Computed properties of Na2Li3InO4 (C2)

Na2Li3InO4 was derived from Li5AuO4 (C2/m) by replacing Au by In, then replacing 40% of the Li by Na in an ordered pattern.

Our DFT code relaxed the cell in r2SCAN, with our DFT code's soft PAW datasets, plane waves to 500 eV, Gaussian smearing of 0.02 eV. A copy was also relaxed with the hybrid HSE06 (our DFT code) and PBEsol (our DFT code).

Computing times, on virtual CPUs of a shared AMD EPYC server
Method | k-points | One run
r2SCAN (our DFT code) | 6×6×6 | 69 s on 1 CPU
PBEsol (our DFT code) | 6×6×6 | 40 s on 1 CPU
r2SCAN+D3(BJ)-ATM (our DFT code) | 6×6×6 | 2.2 min on 1 CPU
DD-r2SCANH+SOC (our DFT code) | 4×4×3 | 5.9 min on 2 CPUs
HSE06 (our DFT code) | 4×4×4 | 98 s on 1 CPU
One run is the wall time to compute the 10-atom cell from scratch, at fixed geometry with those k-points, plus any analysis of its bands, orbitals and charges, which differs between methods. One run of DD-r2SCANH+SOC (our DFT code) leaves out the run for its permittivity. Semilocal runs correct the energies, forces and stresses of HSE06 (our DFT code) for a coarse k-mesh, and a single run's time leaves them out.

The HSE06 k-mesh is coarse, which can put its gap about 0.05 eV off.

data_Na2Li3InO4
_symmetry_space_group_name_H-M 'C2'
_symmetry_Int_Tables_number 5
_cell_length_a 5.026
_cell_length_b 10.231
_cell_length_c 4.886
_cell_angle_alpha 90
_cell_angle_beta 101.71
_cell_angle_gamma 90
loop_
_atom_site_label
_atom_site_fract_x
_atom_site_fract_y
_atom_site_fract_z
Na1 0 0.0033 0
Li1 0 0.2776 0
Li2 0 0.7364 0
Na2 0 0.1952 0.5
Li3 0 0.779 0.5
O1 0.2391 0.3545 0.7405
O2 0.2978 0.1505 0.2384
In1 0 0.4987 0.5

In has 4 O at 2.10 to 2.13 Å.

Property | r2SCAN | HSE06 | PBEsol
Band gap (eV) | 1.82 | 2.73 | 1.39
Formation energy (eV/atom) | −1.683 | −1.542 | −1.553
Volume per atom (Å³) | 12.30 | 12.32 | 12.35
Mean static permittivity | 8.1 | n/a | 8.9
Bulk modulus (GPa) | n/a | 66 | 63
Harmonic-mean electron mass (m_e) | 0.458 | 0.470 | 0.419

In r2SCAN the gap is indirect; the valence edge is mainly O p. The hybrid DD-r2SCANH+SOC in our DFT code disagrees on the band gap, giving 4.03 eV. The cohesive energies that follow leave out zero-point motion and spin-orbit coupling. Auxiliary-field quantum Monte Carlo (AFQMC, in our DFT code with VASP) gives a cohesive energy of 3.77 ± 0.08 eV/atom at the r2SCAN geometry, while PBEsol gives 3.91, r2SCAN gives 3.72, Hartree-Fock gives 2.22 and the RPA on Hartree-Fock's orbitals gives 3.42.

At 0 K, r2SCAN finds no imaginary vibration at the zone centre. Its r2SCAN energy of mixing from Li5InO4 and Na5InO4 in the C2/m structure is +31 meV/atom.